Relaxed structures: In2SeS

In In2SeS, every In atom was replaced by Al or Ga. Each began in the structure of In2SeS, and the atoms and the lattice relaxed within its symmetry.

In2SeS (Cm), relaxed in PBEsol+D3(BJ) (SIESTA):
{"group": "Cm", "cell": {"a": 16.144, "b": 3.915, "c": 12.103, "beta": 123.8}, "sites": [["In", "2a", 0.153, 0, 0.966], ["In", "2a", 0.1632, 0.5, 0.3351], ["In", "2a", 0.3151, 0.5, 0.2935], ["In", "2a", 0.3315, 0, 0.6673], ["In", "2a", 0.4861, 0, 0.6315], ["In", "2a", 0.4955, 0.5, 0.9963], ["S", "2a", 0.1552, 0, 0.4624], ["S", "2a", 0.2724, 0.5, 0.0587], ["S", "2a", 0.3193, 0.5, 0.7906], ["Se", "2a", 0.1172, 0, 0.7259], ["Se", "2a", 0.4461, 0, 0.3885], ["Se", "2a", 0.4763, 0, 0.1266]]}

Al2SeS (Cm), relaxed in PBEsol+D3(BJ) (SIESTA):
{"group": "Cm", "cell": {"a": 15.906, "b": 3.613, "c": 11.544, "beta": 126.38}, "sites": [["Al", "2a", 0.1489, 0, 0.9686], ["Al", "2a", 0.1682, 0.5, 0.3353], ["Al", "2a", 0.3104, 0.5, 0.2946], ["Al", "2a", 0.3354, 0, 0.665], ["Al", "2a", 0.4822, 0, 0.633], ["Al", "2a", 0.4987, 0.5, 0.9932], ["S", "2a", 0.1647, 0, 0.4596], ["S", "2a", 0.2623, 0.5, 0.0628], ["S", "2a", 0.3284, 0.5, 0.7857], ["Se", "2a", 0.1093, 0, 0.7303], ["Se", "2a", 0.4371, 0, 0.3908], ["Se", "2a", 0.4852, 0, 0.1233]]}

Ga2SeS (Cm), relaxed in PBE+D3(BJ) (GPAW):
{"group": "Cm", "cell": {"a": 15.822, "b": 3.698, "c": 11.649, "beta": 125.26}, "sites": [["Ga", "2a", 0.0017, 0, 0.9944], ["Ga", "2a", 0.1446, 0, 0.9678], ["Ga", "2a", 0.1708, 0.5, 0.3336], ["Ga", "2a", 0.3084, 0.5, 0.2962], ["Ga", "2a", 0.3391, 0, 0.6643], ["Ga", "2a", 0.4797, 0, 0.6329], ["S", "2a", 0.1674, 0, 0.4593], ["S", "2a", 0.2592, 0.5, 0.0629], ["S", "2a", 0.3313, 0.5, 0.7857], ["Se", "2a", 0.106, 0, 0.7304], ["Se", "2a", 0.4343, 0, 0.3909], ["Se", "2a", 0.4881, 0, 0.1237]]}

Ga2SeS (Cm), relaxed in PBEsol+D3(BJ) (SIESTA):
{"group": "Cm", "cell": {"a": 15.426, "b": 3.652, "c": 11.43, "beta": 124.76}, "sites": [["Ga", "2a", 0.0006, 0, 0.9937], ["Ga", "2a", 0.1463, 0, 0.9683], ["Ga", "2a", 0.1702, 0.5, 0.3347], ["Ga", "2a", 0.3088, 0.5, 0.2948], ["Ga", "2a", 0.3379, 0, 0.6649], ["Ga", "2a", 0.4804, 0, 0.6328], ["S", "2a", 0.1645, 0, 0.4605], ["S", "2a", 0.2625, 0.5, 0.0618], ["S", "2a", 0.3281, 0.5, 0.7868], ["Se", "2a", 0.1091, 0, 0.7294], ["Se", "2a", 0.4373, 0, 0.3902], ["Se", "2a", 0.4851, 0, 0.1244]]}
